Relaxed structures: InGaAl2Sb4

In InGaAl2Sb4, one Al atom in 8 (6-fold site) was replaced by Ti or Cd. All runs used one cell of 32 atoms, in which the atoms and the lattice relaxed.

InGaAl2Sb4 (P222), relaxed in PBEsol (VASP):
{"group": "P222", "cell": {"a": 3.149, "b": 7.758, "c": 7.829}, "sites": [["Al", "1b", 0.5, 0, 0], ["Al", "1c", 0, 0.5, 0], ["Ga", "1h", 0.5, 0.5, 0.5], ["In", "1d", 0, 0, 0.5], ["Sb", "4u", 0.2678, 0.2571, 0.7645]]}

Ti substituting for Al (6-fold site) in InGaAl2Sb4 (P222), 1 in 8, relaxed in r2SCAN (VASP):
{"group": "F222", "cell": {"a": 12.731, "b": 15.67, "c": 15.886}, "sites": [["Al", "4a", 0, 0, 0], ["Al", "8e", 0.2357, 0, 0.5], ["Al", "16k", 0.1123, 0.2487, 0.9988], ["Ga", "4c", 0.25, 0.25, 0.25], ["Ga", "4d", 0.25, 0.25, 0.75], ["Ga", "8j", 0.0296, 0.25, 0.25], ["In", "16k", 0.1286, 0.0002, 0.2484], ["Sb", "16k", 0.0546, 0.1245, 0.1166], ["Sb", "16k", 0.0591, 0.1265, 0.6193], ["Sb", "16k", 0.1826, 0.1293, 0.3873], ["Sb", "16k", 0.1875, 0.129, 0.8864], ["Ti", "4b", 0, 0, 0.5]]}

Ti substituting for Al (6-fold site) in InGaAl2Sb4 (P222), 1 in 8, relaxed in PBEsol (VASP):
{"group": "F222", "cell": {"a": 12.469, "b": 15.596, "c": 15.761}, "sites": [["Al", "4a", 0, 0, 0], ["Al", "8e", 0.2411, 0, 0.5], ["Al", "16k", 0.1219, 0.2483, 0.9991], ["Ga", "4c", 0.25, 0.25, 0.25], ["Ga", "4d", 0.25, 0.25, 0.75], ["Ga", "8j", 0.0048, 0.25, 0.25], ["In", "16k", 0.126, 0.0006, 0.2493], ["Sb", "16k", 0.0583, 0.1269, 0.1172], ["Sb", "16k", 0.0619, 0.126, 0.6161], ["Sb", "16k", 0.1853, 0.1286, 0.3844], ["Sb", "16k", 0.1893, 0.1285, 0.8825], ["Ti", "4b", 0, 0, 0.5]]}

Cd substituting for Al (6-fold site) in InGaAl2Sb4 (P222), 1 in 8, relaxed in r2SCAN (VASP):
{"group": "F222", "cell": {"a": 12.794, "b": 15.709, "c": 15.744}, "sites": [["Al", "4a", 0, 0, 0], ["Al", "8e", 0.2248, 0, 0], ["Al", "16k", 0.1334, 0.2495, 0.5015], ["Cd", "4b", 0, 0, 0.5], ["Ga", "4c", 0.25, 0.25, 0.25], ["Ga", "4d", 0.25, 0.25, 0.75], ["Ga", "8j", 0.0312, 0.25, 0.25], ["In", "16k", 0.1227, 0.0001, 0.7481], ["Sb", "16k", 0.0579, 0.1397, 0.6253], ["Sb", "16k", 0.0623, 0.129, 0.114], ["Sb", "16k", 0.194, 0.1292, 0.8787], ["Sb", "16k", 0.1945, 0.1239, 0.3863]]}

Cd substituting for Al (6-fold site) in InGaAl2Sb4 (P222), 1 in 8, relaxed in PBEsol (VASP):
{"group": "F222", "cell": {"a": 12.592, "b": 15.607, "c": 15.641}, "sites": [["Al", "4a", 0, 0, 0], ["Al", "8e", 0.2328, 0, 0], ["Al", "16k", 0.126, 0.2498, 0.5005], ["Cd", "4b", 0, 0, 0.5], ["Ga", "4c", 0.25, 0.25, 0.25], ["Ga", "4d", 0.25, 0.25, 0.75], ["Ga", "8j", 0.0246, 0.25, 0.25], ["In", "16k", 0.1246, 0.0004, 0.2511], ["Sb", "16k", 0.0571, 0.1368, 0.6252], ["Sb", "16k", 0.0584, 0.1281, 0.1166], ["Sb", "16k", 0.1927, 0.13, 0.88], ["Sb", "16k", 0.1935, 0.1266, 0.3847]]}
